Relaxed structures from a DFT study of B on N's site in Ta3N5 (Cmcm)

They can include metastable forms and reference structures, such as a clean host or a free molecule. Learned potentials proposed many of the starting structures, and made any amorphous part.

A periodic cell (BN49Ta30, charge +2), relaxed in HSE06:
80
Lattice="0 -10.2616 0 0 0 10.2984 -9.6807 -5.1308 0" pbc="T T T"
Ta -7.716 -11.665 0.586
Ta -3.863 -11.668 0.602
Ta -5.823 -6.529 0.607
Ta -1.97 -6.534 0.588
Ta -0.003 -1.47 0.639
N -3.892 -7.149 0.748
N -5.795 -12.277 0.756
N -7.768 -7.151 0.845
N -0.004 -7.093 0.751
N -1.916 -2.016 0.851
N -7.715 -9.827 1.196
N -3.846 -9.816 1.215
N -5.834 -4.683 1.216
N -1.979 -4.697 1.197
N -9.674 -14.879 1.313
N -7.739 -12.658 2.572
Ta -7.609 -8.345 2.568
Ta -3.855 -8.291 2.57
Ta -0.013 -8.038 2.566
N -5.776 -7.638 2.569
N -1.958 -7.523 2.569
Ta -5.848 -3.152 2.571
Ta -2.077 -3.213 2.57
N -3.911 -2.524 2.573
B -0.002 -0.172 2.571
N -0.006 -9.752 3.835
N -7.718 -9.828 3.945
N -3.848 -9.818 3.928
N -5.828 -4.686 3.927
N -1.968 -4.697 3.945
N -7.767 -7.151 4.292
N -1.917 -2.019 4.295
N -5.797 -12.279 4.386
N -3.891 -7.152 4.391
N -0.006 -7.095 4.39
Ta -3.864 -11.669 4.538
Ta -5.822 -6.532 4.541
Ta -0.003 -1.47 4.499
Ta -7.72 -11.665 4.557
Ta -1.969 -6.531 4.558
Ta -9.679 -14.034 5.811
Ta -7.753 -8.932 5.762
Ta -3.884 -8.922 5.757
Ta -5.79 -3.791 5.755
Ta -1.925 -3.8 5.768
N -7.743 -13.444 5.909
N -9.677 -8.286 5.891
N -5.822 -8.319 5.913
N -1.928 -8.316 5.91
N -3.853 -3.185 5.908
N -9.668 -5.636 6.318
N -7.744 -10.77 6.382
N -3.857 -10.779 6.358
N -5.821 -5.646 6.358
N -1.936 -5.64 6.383
N -9.675 -13.069 7.722
N -5.795 -12.985 7.722
Ta -7.697 -12.31 7.721
N -3.872 -7.856 7.721
N -7.756 -7.85 7.72
Ta -5.815 -7.175 7.721
Ta -1.956 -7.179 7.723
Ta -9.664 -7.143 7.717
N -1.914 -2.721 7.719
Ta -3.838 -2.038 7.72
N -7.749 -10.77 9.058
N -3.864 -10.778 9.081
N -5.815 -5.647 9.081
N -1.933 -5.638 9.056
N -0.002 -0.505 9.121
N -7.742 -13.445 9.536
N -5.823 -8.318 9.531
N -1.93 -8.315 9.536
N -3.852 -3.182 9.536
Ta 0 -8.9 9.618
N -9.679 -8.283 9.55
Ta -7.755 -8.929 9.673
Ta -3.888 -8.919 9.682
Ta -5.792 -3.792 9.68
Ta -1.927 -3.799 9.673

A periodic cell (BN49Ta30, charge +1, net moment 1 μB), relaxed in HSE06:
80
Lattice="0 -10.2616 0 0 0 10.2984 -9.6807 -5.1308 0" pbc="T T T"
Ta -0.005 -1.316 0.536
Ta -7.754 -11.716 0.595
Ta -1.946 -6.587 0.592
Ta -3.85 -11.651 0.71
Ta -5.846 -6.51 0.708
N -5.806 -12.181 0.808
N -0.006 -7.159 0.752
N -7.819 -7.118 0.838
N -3.892 -7.052 0.807
N -1.874 -2.003 0.841
N -8.327 -9.81 1.171
N -3.872 -9.763 1.238
N -0.013 -9.761 1.228
N -1.337 -4.692 1.166
N -5.822 -4.628 1.239
B -9.68 -9.422 1.48
N -7.76 -12.65 2.585
Ta -8.051 -8.163 2.646
Ta -3.937 -8.223 2.602
Ta -0.022 -8.246 2.599
N -5.852 -7.573 2.593
N -1.94 -7.527 2.584
Ta -5.787 -3.086 2.604
Ta -1.637 -3.032 2.65
N -3.85 -2.431 2.598
N -7.813 -9.752 3.94
N -5.802 -4.63 3.95
N -1.879 -4.624 3.938
N -3.884 -9.763 3.95
N -0.01 -9.729 3.974
N -5.811 -12.215 4.395
N -7.806 -7.053 4.354
N -3.89 -7.081 4.388
N -0.009 -7.082 4.415
N -1.885 -1.929 4.354
Ta -7.755 -11.609 4.526
Ta -3.869 -11.639 4.491
Ta -5.827 -6.496 4.507
Ta -1.948 -6.479 4.524
Ta -0.004 -1.288 4.638
Ta -7.755 -8.883 5.752
Ta -3.893 -8.885 5.77
Ta -0.001 -8.805 5.798
Ta -1.929 -3.75 5.754
Ta -5.791 -3.745 5.77
N -7.727 -13.375 5.942
N -5.829 -8.258 5.905
N -1.956 -8.243 5.941
N -3.85 -3.122 5.898
N -0.001 -3.122 5.976
N -7.735 -10.71 6.384
N -3.87 -10.73 6.377
N -5.814 -5.597 6.375
N -1.958 -5.58 6.383
N -9.68 -5.538 6.429
Ta -7.702 -12.227 7.718
Ta -3.873 -12.22 7.729
Ta -9.666 -7.119 7.723
Ta -5.79 -7.093 7.73
Ta -1.964 -7.095 7.715
N -5.779 -12.944 7.753
N -7.728 -7.818 7.761
N -3.896 -7.814 7.753
N -0.001 -7.746 7.756
N -1.95 -2.697 7.764
N -7.603 -10.711 9.113
N -3.843 -10.737 9.114
N -5.838 -5.604 9.115
N -2.101 -5.581 9.117
N -0.006 -0.426 9.069
N -9.68 -8.231 9.471
N -7.73 -13.363 9.567
Ta -7.753 -8.845 9.613
N -5.831 -8.269 9.61
N -1.955 -8.231 9.57
Ta -1.94 -3.712 9.609
N -3.853 -3.135 9.619
Ta -3.908 -8.906 9.71
Ta -0.008 -8.834 9.697
Ta -5.787 -3.77 9.706

A periodic cell (BN49Ta30), relaxed in HSE06:
80
Lattice="0 -10.2616 0 0 0 10.2984 -9.6807 -5.1308 0" pbc="T T T"
Ta -0.005 -1.321 0.535
Ta -7.758 -11.71 0.587
Ta -1.942 -6.586 0.588
Ta -3.856 -11.652 0.728
Ta -5.84 -6.51 0.723
N -5.82 -12.178 0.797
N -0.004 -7.16 0.75
N -7.813 -7.106 0.846
N -3.881 -7.048 0.799
N -1.878 -1.988 0.856
N -8.318 -9.811 1.179
N -3.875 -9.757 1.238
N -0.011 -9.76 1.224
N -1.343 -4.692 1.171
N -5.82 -4.622 1.241
B -9.677 -9.465 1.529
N -7.766 -12.639 2.587
Ta -8.175 -8.168 2.622
Ta -3.926 -8.214 2.606
Ta -0.019 -8.247 2.602
N -5.805 -7.528 2.594
N -1.932 -7.518 2.584
Ta -5.799 -3.077 2.609
Ta -1.503 -3.041 2.623
N -3.905 -2.38 2.598
N -3.89 -9.764 3.948
N -5.8 -4.63 3.948
N -7.813 -9.768 3.956
N -0.005 -9.73 3.973
N -1.886 -4.64 3.954
N -7.81 -7.055 4.327
N -1.877 -1.929 4.322
N -5.818 -12.222 4.413
N -3.883 -7.09 4.404
N -0.009 -7.09 4.423
Ta -3.862 -11.65 4.465
Ta -7.753 -11.606 4.531
Ta -5.83 -6.507 4.484
Ta -1.945 -6.477 4.529
Ta -0.004 -1.305 4.631
Ta -7.758 -8.893 5.735
Ta -1.927 -3.762 5.735
Ta -3.899 -8.888 5.767
Ta -0.002 -8.813 5.795
Ta -5.785 -3.749 5.769
N -5.834 -8.257 5.897
N -3.845 -3.121 5.888
N -7.727 -13.388 5.954
N -1.957 -8.255 5.952
N -0.002 -3.135 5.982
N -7.727 -10.712 6.398
N -3.865 -10.732 6.375
N -5.815 -5.599 6.374
N -1.966 -5.583 6.396
N -0.001 -0.414 6.425
Ta -7.701 -12.233 7.714
Ta -3.868 -12.21 7.723
Ta -9.667 -7.119 7.721
Ta -5.794 -7.086 7.728
Ta -1.964 -7.101 7.712
N -5.772 -12.942 7.753
N -7.726 -7.809 7.769
N -3.902 -7.813 7.754
N -0.001 -7.741 7.756
N -1.954 -2.692 7.771
N -7.61 -10.705 9.114
N -3.847 -10.733 9.111
N -5.833 -5.6 9.114
N -2.096 -5.577 9.118
N -0.01 -0.418 9.053
N -0.001 -3.1 9.469
N -7.731 -13.367 9.561
Ta -7.754 -8.837 9.617
N -5.832 -8.266 9.62
N -1.954 -8.233 9.568
Ta -1.943 -3.708 9.612
N -3.853 -3.131 9.632
Ta -3.909 -8.906 9.71
Ta -0.008 -8.841 9.692
Ta -5.788 -3.77 9.709

A periodic cell (BN49Ta30, charge -1, net moment 1 μB), relaxed in HSE06:
80
Lattice="0 -10.2616 0 0 0 10.2984 -9.6807 -5.1308 0" pbc="T T T"
Ta -7.743 -11.629 0.6
Ta -3.877 -11.624 0.621
Ta -9.674 -6.545 0.616
Ta -5.793 -6.491 0.617
Ta -1.928 -6.502 0.599
N -5.83 -12.244 0.74
N -7.703 -7.097 0.715
N -3.851 -7.117 0.741
N -1.976 -1.972 0.72
N -0.001 -7.124 0.76
N -7.689 -9.786 1.205
N -3.876 -9.767 1.218
N -0.003 -9.802 1.216
N -2.002 -4.661 1.203
N -5.809 -4.636 1.218
N -7.757 -12.701 2.57
Ta -7.664 -8.26 2.571
Ta -0.009 -8.271 2.571
Ta -3.851 -8.235 2.57
N -1.929 -7.572 2.572
N -5.753 -7.473 2.57
Ta -5.849 -3.105 2.569
Ta -2.049 -3.148 2.573
B -0.013 -2.55 2.569
N -3.94 -2.336 2.57
N -7.712 -9.785 3.94
N -3.871 -9.766 3.927
N -0.002 -9.801 3.936
N -1.971 -4.657 3.942
N -5.805 -4.634 3.926
N -5.829 -12.241 4.398
N -7.706 -7.1 4.426
N -3.855 -7.113 4.397
N -0.001 -7.117 4.378
N -1.978 -1.972 4.422
Ta -7.75 -11.63 4.547
Ta -3.883 -11.619 4.53
Ta -5.797 -6.488 4.531
Ta -1.929 -6.503 4.547
Ta 0 -1.411 4.542
Ta -9.68 -14.04 5.759
Ta -7.733 -8.875 5.761
Ta -3.866 -8.884 5.764
Ta -5.814 -3.751 5.764
Ta -1.948 -3.747 5.768
N -7.749 -13.422 5.921
N -9.678 -8.296 5.921
N -5.791 -8.28 5.926
N -1.924 -8.289 5.92
N -3.882 -3.15 5.926
N -7.752 -10.738 6.367
N -3.894 -10.731 6.37
N -9.677 -5.613 6.389
N -5.788 -5.6 6.368
N -1.926 -5.608 6.369
N -9.676 -12.96 7.722
N -5.815 -12.945 7.722
Ta -7.746 -12.275 7.722
Ta -3.872 -12.264 7.726
N -7.734 -7.817 7.724
N -3.858 -7.811 7.721
Ta -9.664 -7.142 7.729
Ta -5.781 -7.135 7.724
Ta -1.909 -7.144 7.723
N -1.94 -2.69 7.724
N -7.757 -10.742 9.071
N -3.89 -10.732 9.073
N -9.672 -5.621 9.068
N -5.779 -5.6 9.073
N -1.908 -5.611 9.072
N -7.751 -13.422 9.522
N -9.678 -8.309 9.527
N -5.792 -8.283 9.517
N -1.926 -8.294 9.521
N -3.883 -3.152 9.518
Ta -7.735 -8.881 9.678
Ta -3.87 -8.883 9.676
Ta -0.003 -8.906 9.688
Ta -5.816 -3.749 9.674
Ta -1.949 -3.749 9.676

A periodic cell (BN49Ta30, charge -2), relaxed in HSE06:
80
Lattice="0 -10.2616 0 0 0 10.2984 -9.6807 -5.1308 0" pbc="T T T"
Ta -7.749 -11.625 0.598
Ta -3.877 -11.632 0.623
Ta -5.795 -6.498 0.621
Ta -1.924 -6.495 0.602
N -5.829 -12.25 0.742
N -7.703 -7.107 0.709
N -3.856 -7.121 0.741
Ta -9.677 -6.561 0.684
N -1.98 -1.98 0.708
N -0.002 -7.09 0.762
N -7.707 -9.787 1.204
N -3.877 -9.773 1.22
N -0.001 -9.774 1.219
N -1.99 -4.656 1.202
N -5.809 -4.641 1.221
N -7.753 -12.695 2.571
Ta -7.698 -8.252 2.57
Ta -0.011 -8.256 2.569
Ta -3.86 -8.236 2.571
N -1.936 -7.563 2.57
N -5.751 -7.475 2.571
Ta -5.843 -3.105 2.571
Ta -2.008 -3.12 2.573
B -0.01 -2.482 2.575
N -3.94 -2.336 2.571
N -9.677 -14.905 3.925
N -7.701 -9.787 3.943
N -3.875 -9.774 3.927
N -1.989 -4.656 3.943
N -5.806 -4.642 3.926
N -5.83 -12.25 4.4
N -7.705 -7.108 4.433
N -3.856 -7.122 4.401
N -0.003 -7.094 4.38
N -1.981 -1.98 4.435
Ta -7.75 -11.623 4.548
Ta -3.88 -11.631 4.526
Ta -5.798 -6.499 4.526
Ta -1.928 -6.492 4.546
Ta 0.001 -1.427 4.469
Ta 0 -8.931 5.746
Ta -7.74 -8.877 5.76
Ta -3.864 -8.886 5.763
Ta -5.816 -3.756 5.764
Ta -1.942 -3.747 5.764
N -7.749 -13.426 5.922
N -9.677 -8.304 5.909
N -5.79 -8.287 5.929
N -1.924 -8.296 5.921
N -3.885 -3.157 5.93
N -7.747 -10.741 6.373
N -3.892 -10.737 6.368
N -5.788 -5.606 6.368
N -1.925 -5.611 6.372
N 0 -0.483 6.384
N -5.814 -12.956 7.724
N -9.673 -12.937 7.721
Ta -7.748 -12.277 7.725
Ta -3.87 -12.273 7.723
N -7.733 -7.813 7.723
N -3.854 -7.82 7.723
Ta -9.664 -7.123 7.722
Ta -5.778 -7.144 7.723
Ta -1.899 -7.147 7.724
N -1.936 -2.685 7.721
N -7.742 -10.739 9.07
N -3.888 -10.738 9.072
N -9.676 -5.615 9.06
N -5.784 -5.607 9.073
N -1.921 -5.611 9.07
N -7.751 -13.428 9.524
N -9.679 -8.303 9.537
N -5.79 -8.287 9.517
N -1.925 -8.298 9.525
N -3.885 -3.157 9.516
Ta -7.744 -8.873 9.681
Ta -3.867 -8.889 9.678
Ta -0.004 -8.932 9.693
Ta -5.82 -3.757 9.676
Ta -1.945 -3.747 9.678

A periodic cell (BN49Ta30, charge +6), relaxed in DD-RSH-CAM:
80
Lattice="0 -10.2616 0 0 0 10.2984 -9.6807 -5.1308 0" pbc="T T T"
Ta -0.006 -1.217 0.474
Ta -7.596 -11.669 0.584
Ta -3.802 -11.603 0.623
Ta -5.884 -6.471 0.626
Ta -2.086 -6.546 0.585
N -5.732 -12.147 0.849
N -3.959 -7.024 0.834
N -0.005 -6.742 0.852
N -7.881 -7.088 0.958
N -1.811 -1.944 0.973
N -9.678 -14.747 1.15
N -8.353 -9.781 1.215
N -3.826 -9.751 1.211
B -0.006 -5.271 1.159
N -5.875 -4.621 1.211
N -1.345 -4.646 1.207
N -7.762 -12.665 2.586
Ta -7.551 -8.3 2.637
Ta -3.81 -8.316 2.621
Ta -0.013 -8.244 2.64
N -5.772 -7.748 2.588
N -1.937 -7.538 2.579
Ta -5.895 -3.183 2.622
Ta -2.142 -3.164 2.633
N -3.923 -2.627 2.595
N -9.676 -14.837 3.967
N -7.68 -9.794 3.958
N -3.837 -9.781 3.978
N -5.857 -4.653 3.978
N -1.97 -4.662 3.955
N -7.886 -7.075 4.157
N -1.818 -1.938 4.162
N -5.779 -12.225 4.394
N -3.917 -7.088 4.394
N -0.01 -7.082 4.435
Ta -7.722 -11.65 4.542
Ta -1.97 -6.511 4.541
Ta -3.876 -11.632 4.577
Ta -5.818 -6.496 4.576
Ta -0.012 -1.227 4.695
Ta -7.774 -8.912 5.773
Ta -3.902 -8.865 5.797
Ta -0.002 -8.731 5.819
Ta -1.913 -3.781 5.775
Ta -5.785 -3.735 5.802
N -5.859 -8.245 5.914
N -3.825 -3.115 5.903
N -0.002 -3.077 5.938
N -7.712 -13.346 5.955
N -1.97 -8.224 5.961
N -7.779 -10.706 6.397
N -3.862 -10.735 6.38
N -5.832 -5.605 6.381
N -1.93 -5.578 6.396
N -0.013 -0.385 6.412
N -9.678 -12.85 7.748
Ta -7.688 -12.191 7.734
Ta -3.847 -12.23 7.729
Ta -9.677 -7.106 7.712
Ta -5.825 -7.106 7.729
Ta -1.98 -7.069 7.73
N -5.768 -12.949 7.767
N -7.757 -7.836 7.76
N -3.911 -7.82 7.77
N -1.928 -2.705 7.759
N -0.001 -0.344 9.029
N -7.561 -10.663 9.117
N -3.813 -10.719 9.107
N -5.871 -5.586 9.107
N -2.13 -5.539 9.112
N -0.007 -2.983 9.511
N -7.732 -13.282 9.623
Ta -7.782 -8.82 9.611
Ta -0.001 -8.777 9.634
N -5.862 -8.245 9.625
N -1.95 -8.155 9.622
Ta -1.918 -3.703 9.607
N -3.827 -3.115 9.635
Ta -3.923 -8.867 9.684
Ta -5.771 -3.742 9.684

A periodic cell (BN49Ta30, charge +5, net moment 1 μB), relaxed in DD-RSH-CAM:
80
Lattice="0 -10.2616 0 0 0 10.2984 -9.6807 -5.1308 0" pbc="T T T"
Ta -0.007 -1.255 0.516
Ta -7.605 -11.673 0.585
Ta -3.806 -11.606 0.631
Ta -2.082 -6.551 0.584
Ta -5.885 -6.473 0.638
N -5.742 -12.163 0.842
N -3.951 -7.039 0.826
N -7.844 -7.105 0.889
N -0.005 -6.744 0.869
N -1.85 -1.965 0.902
N -8.353 -9.777 1.212
N -3.838 -9.753 1.219
N 0.001 -9.635 1.159
B -0.007 -5.27 1.165
N -5.858 -4.621 1.221
N -1.339 -4.643 1.207
N -7.756 -12.67 2.584
Ta -7.631 -8.264 2.647
Ta -3.848 -8.29 2.619
Ta -0.016 -8.245 2.638
N -5.812 -7.689 2.588
N -1.946 -7.547 2.576
Ta -5.861 -3.154 2.622
Ta -2.067 -3.127 2.647
N -3.886 -2.572 2.598
N -7.688 -9.781 3.945
N -1.985 -4.651 3.943
N -3.861 -9.777 3.971
N -0.002 -9.716 3.96
N -5.824 -4.646 3.971
N -7.836 -7.073 4.244
N -1.858 -1.939 4.243
N -5.788 -12.227 4.395
N -3.908 -7.097 4.395
N -0.011 -7.078 4.422
Ta -7.727 -11.643 4.537
Ta -1.969 -6.507 4.538
Ta -3.873 -11.623 4.572
Ta -5.823 -6.486 4.571
Ta -0.007 -1.255 4.659
Ta -7.763 -8.897 5.772
Ta -3.896 -8.865 5.794
Ta -0.001 -8.756 5.809
Ta -1.922 -3.766 5.772
Ta -5.79 -3.735 5.798
N -7.721 -13.35 5.949
N -5.843 -8.253 5.928
N -3.839 -3.121 5.918
N -0.001 -3.088 5.939
N -1.961 -8.225 5.956
N -7.777 -10.706 6.387
N -3.855 -10.731 6.383
N -5.839 -5.601 6.383
N -1.923 -5.576 6.386
N -0.004 -0.4 6.396
N -9.677 -12.859 7.749
Ta -7.698 -12.189 7.732
Ta -3.859 -12.232 7.732
Ta -9.676 -7.108 7.708
Ta -5.81 -7.107 7.732
Ta -1.966 -7.065 7.728
N -5.784 -12.942 7.766
N -7.752 -7.831 7.758
N -3.894 -7.812 7.77
N -1.931 -2.701 7.758
N -0.006 -0.369 9.046
N -7.562 -10.667 9.119
N -3.822 -10.718 9.106
N -5.868 -5.586 9.107
N -2.126 -5.541 9.116
N -0.005 -2.995 9.506
N -7.742 -13.29 9.625
Ta -7.777 -8.814 9.615
Ta -0.002 -8.812 9.636
N -5.847 -8.253 9.61
N -1.94 -8.161 9.625
Ta -1.921 -3.692 9.613
N -3.84 -3.12 9.616
Ta -3.918 -8.872 9.688
Ta -5.777 -3.747 9.692

A periodic cell (BN49Ta30, charge +4), relaxed in DD-RSH-CAM:
80
Lattice="0 -10.2616 0 0 0 10.2984 -9.6807 -5.1308 0" pbc="T T T"
Ta -0.001 -1.336 0.539
Ta -7.748 -11.723 0.573
Ta -3.856 -11.626 0.622
Ta -1.941 -6.594 0.579
Ta -5.832 -6.49 0.626
N -5.812 -12.195 0.804
N -0.002 -7.183 0.762
N -7.775 -7.143 0.824
N -3.875 -7.067 0.794
N -1.91 -2.014 0.832
N -9.679 -14.931 1.241
N -8.338 -9.777 1.231
N -3.847 -9.771 1.217
N -1.342 -4.653 1.222
N -5.835 -4.637 1.218
B -0.001 -4.304 1.43
N -7.768 -12.665 2.597
Ta -7.617 -8.256 2.644
Ta -3.84 -8.264 2.586
Ta -0.012 -8.264 2.597
N -5.782 -7.632 2.576
N -1.927 -7.538 2.59
Ta -5.861 -3.129 2.587
Ta -2.066 -3.115 2.647
N -3.906 -2.518 2.583
N -7.649 -9.779 3.933
N -2.013 -4.649 3.93
N -9.68 -14.871 3.975
N -3.863 -9.77 3.95
N -5.815 -4.638 3.95
N -7.831 -7.067 4.231
N -1.853 -1.929 4.229
N -5.793 -12.221 4.382
N -3.894 -7.094 4.386
N -0.007 -7.097 4.411
Ta -7.736 -11.651 4.529
Ta -3.884 -11.613 4.549
Ta -5.804 -6.476 4.548
Ta -1.952 -6.514 4.532
Ta -0.001 -1.269 4.663
Ta -9.679 -13.916 5.801
Ta -7.757 -8.905 5.763
Ta -3.894 -8.863 5.773
Ta -1.92 -3.773 5.763
Ta -5.786 -3.735 5.777
N -7.72 -13.357 5.928
N -9.678 -8.244 5.936
N -5.838 -8.249 5.909
N -1.954 -8.23 5.936
N -3.836 -3.119 5.899
N -7.789 -10.71 6.383
N -3.859 -10.728 6.367
N -9.678 -5.555 6.408
N -5.822 -5.597 6.367
N -1.905 -5.579 6.382
N -9.673 -12.912 7.745
N -5.789 -12.935 7.738
Ta -7.711 -12.217 7.719
Ta -3.875 -12.233 7.719
N -7.736 -7.84 7.75
N -3.88 -7.807 7.742
Ta -9.668 -7.129 7.731
Ta -5.781 -7.107 7.722
Ta -1.943 -7.092 7.72
N -1.936 -2.71 7.749
N -7.62 -10.702 9.134
N -3.85 -10.732 9.093
N -5.828 -5.598 9.094
N -2.065 -5.574 9.134
N -0.001 -0.458 9.085
N -9.678 -8.234 9.488
N -7.737 -13.348 9.566
Ta -7.744 -8.82 9.582
N -5.814 -8.272 9.573
N -1.938 -8.219 9.564
Ta -1.939 -3.695 9.579
N -3.861 -3.139 9.576
Ta -3.894 -8.884 9.689
Ta -0.003 -8.844 9.704
Ta -5.789 -3.753 9.689

A periodic cell (BN49Ta30, charge +3, net moment 1 μB), relaxed in DD-RSH-CAM:
80
Lattice="0 -10.2616 0 0 0 10.2984 -9.6807 -5.1308 0" pbc="T T T"
Ta -7.715 -11.657 0.593
Ta -3.87 -11.659 0.584
Ta -5.815 -6.524 0.589
Ta -1.967 -6.525 0.597
Ta -0.002 -1.462 0.562
N -0.003 -7.109 0.749
N -5.794 -12.273 0.761
N -3.892 -7.146 0.754
N -7.78 -7.152 0.869
N -1.906 -2.014 0.873
N -7.703 -9.821 1.197
N -3.833 -9.818 1.212
N -5.848 -4.687 1.212
N -1.976 -4.689 1.198
N 0.001 -9.764 1.32
N -7.747 -12.653 2.574
Ta -7.538 -8.332 2.569
Ta -3.822 -8.307 2.572
Ta -0.011 -8.058 2.57
N -5.748 -7.673 2.571
N -1.949 -7.513 2.571
Ta -5.876 -3.171 2.571
Ta -2.143 -3.196 2.57
N -3.937 -2.561 2.572
B -0.002 -0.21 2.572
N -0.006 -9.767 3.828
N -7.712 -9.82 3.948
N -3.832 -9.819 3.935
N -5.84 -4.687 3.933
N -1.961 -4.688 3.947
N -7.778 -7.151 4.272
N -1.905 -2.017 4.274
N -5.795 -12.274 4.382
N -3.892 -7.147 4.388
N -0.005 -7.111 4.396
Ta -7.719 -11.657 4.552
Ta -3.87 -11.661 4.56
Ta -5.816 -6.524 4.56
Ta -1.968 -6.521 4.552
Ta -0.001 -1.461 4.582
Ta -9.678 -14.006 5.808
Ta -7.741 -8.937 5.769
Ta -3.878 -8.911 5.763
Ta -5.795 -3.784 5.761
Ta -1.934 -3.804 5.772
N -7.74 -13.434 5.911
N -9.676 -8.268 5.894
N -5.821 -8.313 5.914
N -1.928 -8.305 5.912
N -3.852 -3.18 5.909
N -9.672 -5.617 6.334
N -7.745 -10.766 6.383
N -3.857 -10.773 6.361
N -5.823 -5.642 6.363
N -1.939 -5.634 6.384
N -9.675 -13.066 7.722
N -5.793 -12.983 7.723
Ta -7.695 -12.303 7.722
N -3.873 -7.854 7.723
N -7.757 -7.849 7.723
Ta -5.816 -7.171 7.723
Ta -1.958 -7.173 7.725
Ta -9.664 -7.147 7.72
N -1.912 -2.717 7.722
Ta -3.836 -2.035 7.722
N -7.75 -10.765 9.06
N -3.861 -10.773 9.08
N -9.679 -5.618 9.107
N -5.815 -5.642 9.081
N -1.935 -5.634 9.059
N -7.741 -13.435 9.536
N -5.822 -8.314 9.532
N -1.93 -8.306 9.535
N -3.852 -3.177 9.537
Ta 0.001 -8.875 9.629
N -9.678 -8.268 9.551
Ta -7.743 -8.934 9.671
Ta -3.882 -8.911 9.68
Ta -5.797 -3.782 9.677
Ta -1.937 -3.804 9.671

A periodic cell (BN49Ta30, charge +2), relaxed in DD-RSH-CAM:
80
Lattice="0 -10.2616 0 0 0 10.2984 -9.6807 -5.1308 0" pbc="T T T"
Ta -7.716 -11.665 0.587
Ta -3.864 -11.667 0.602
Ta -5.822 -6.528 0.607
Ta -1.97 -6.534 0.589
Ta -0.003 -1.472 0.631
N -3.892 -7.15 0.749
N -5.796 -12.278 0.757
N -7.768 -7.152 0.847
N -0.004 -7.094 0.753
N -1.916 -2.017 0.854
N -7.713 -9.828 1.194
N -3.845 -9.817 1.214
N -5.834 -4.683 1.216
N -1.982 -4.698 1.196
N -9.672 -14.881 1.312
N -7.739 -12.659 2.572
Ta -7.599 -8.348 2.568
Ta -3.852 -8.294 2.569
Ta -0.013 -8.041 2.566
N -5.772 -7.638 2.569
N -1.957 -7.524 2.569
Ta -5.851 -3.155 2.571
Ta -2.086 -3.216 2.57
N -3.914 -2.525 2.573
B -0.001 -0.173 2.571
N -0.006 -9.755 3.836
N -7.716 -9.828 3.945
N -3.848 -9.818 3.929
N -5.828 -4.686 3.927
N -1.969 -4.698 3.946
N -7.767 -7.152 4.29
N -1.916 -2.021 4.293
N -5.797 -12.28 4.384
N -3.89 -7.153 4.39
N -0.006 -7.096 4.388
Ta -3.864 -11.668 4.538
Ta -5.821 -6.531 4.542
Ta -0.002 -1.472 4.507
Ta -7.72 -11.665 4.556
Ta -1.968 -6.53 4.557
Ta -9.679 -14.035 5.81
Ta -7.752 -8.932 5.763
Ta -3.884 -8.921 5.759
Ta -5.791 -3.79 5.755
Ta -1.926 -3.8 5.77
N -7.744 -13.442 5.91
N -9.678 -8.288 5.894
N -5.821 -8.318 5.915
N -1.927 -8.315 5.911
N -3.853 -3.183 5.91
N -9.666 -5.635 6.321
N -7.745 -10.77 6.381
N -3.857 -10.777 6.358
N -5.821 -5.644 6.358
N -1.936 -5.639 6.383
N -9.676 -13.072 7.722
N -5.796 -12.983 7.722
Ta -7.697 -12.307 7.72
N -3.872 -7.854 7.721
N -7.755 -7.848 7.72
Ta -5.814 -7.172 7.721
Ta -1.955 -7.177 7.723
Ta -9.663 -7.142 7.717
N -1.915 -2.719 7.719
Ta -3.839 -2.034 7.72
N -7.75 -10.769 9.058
N -3.865 -10.776 9.081
N -5.815 -5.645 9.081
N -1.933 -5.638 9.056
N -0.003 -0.504 9.118
N -7.743 -13.443 9.535
N -5.823 -8.317 9.529
N -1.929 -8.314 9.535
N -3.852 -3.18 9.534
N 0.001 -3.154 9.547
Ta 0 -8.901 9.619
Ta -7.755 -8.929 9.671
Ta -3.889 -8.918 9.681
Ta -5.793 -3.791 9.679
Ta -1.929 -3.8 9.671

A periodic cell (BN49Ta30, charge +1, net moment 1 μB), relaxed in DD-RSH-CAM:
80
Lattice="0 -10.2616 0 0 0 10.2984 -9.6807 -5.1308 0" pbc="T T T"
Ta -0.005 -1.32 0.54
Ta -7.755 -11.715 0.595
Ta -1.944 -6.586 0.591
Ta -3.85 -11.65 0.709
Ta -5.844 -6.508 0.708
N -5.807 -12.179 0.81
N -0.006 -7.161 0.754
N -7.816 -7.119 0.839
N -3.89 -7.052 0.808
N -1.876 -2.004 0.842
N -8.327 -9.81 1.17
N -3.872 -9.764 1.237
N -0.014 -9.764 1.229
N -1.334 -4.692 1.164
N -5.822 -4.628 1.238
B -9.678 -9.425 1.478
N -7.76 -12.651 2.585
Ta -0.022 -8.25 2.599
Ta -8.028 -8.166 2.647
Ta -3.932 -8.226 2.601
N -5.847 -7.574 2.593
N -1.938 -7.528 2.583
Ta -5.791 -3.088 2.603
N -3.854 -2.431 2.597
Ta -1.658 -3.033 2.651
N -7.812 -9.753 3.939
N -5.802 -4.63 3.95
N -1.879 -4.625 3.936
N -3.883 -9.764 3.95
N -0.01 -9.732 3.974
N -5.811 -12.217 4.394
N -7.804 -7.054 4.355
N -3.889 -7.082 4.387
N -0.009 -7.084 4.414
N -1.886 -1.931 4.354
Ta -7.755 -11.611 4.526
Ta -3.87 -11.638 4.49
Ta -5.825 -6.495 4.507
Ta -1.947 -6.48 4.524
Ta -0.004 -1.29 4.637
Ta -7.755 -8.884 5.754
Ta -3.894 -8.884 5.771
Ta -0.002 -8.805 5.8
Ta -1.93 -3.75 5.756
Ta -5.791 -3.744 5.771
N -7.727 -13.375 5.943
N -5.829 -8.258 5.906
N -1.956 -8.242 5.943
N -3.85 -3.121 5.9
N -0.001 -3.121 5.978
N -7.735 -10.71 6.383
N -3.872 -10.729 6.376
N -5.813 -5.596 6.375
N -1.96 -5.58 6.382
N 0.001 -0.409 6.428
Ta -7.703 -12.225 7.718
Ta -3.874 -12.216 7.729
Ta -9.666 -7.118 7.725
Ta -5.789 -7.09 7.73
Ta -1.964 -7.093 7.715
N -5.779 -12.942 7.753
N -7.729 -7.817 7.76
N -3.897 -7.812 7.754
N -0.002 -7.745 7.756
N -1.951 -2.696 7.764
N -7.601 -10.711 9.111
N -3.845 -10.735 9.113
N -5.837 -5.602 9.115
N -2.103 -5.58 9.116
N -0.006 -0.426 9.072
N -9.68 -8.231 9.473
N -7.731 -13.362 9.566
Ta -7.752 -8.846 9.611
N -5.831 -8.268 9.609
N -1.955 -8.229 9.569
Ta -1.942 -3.712 9.607
N -3.854 -3.134 9.618
Ta -3.908 -8.905 9.707
Ta -0.009 -8.834 9.697
Ta -5.789 -3.769 9.704
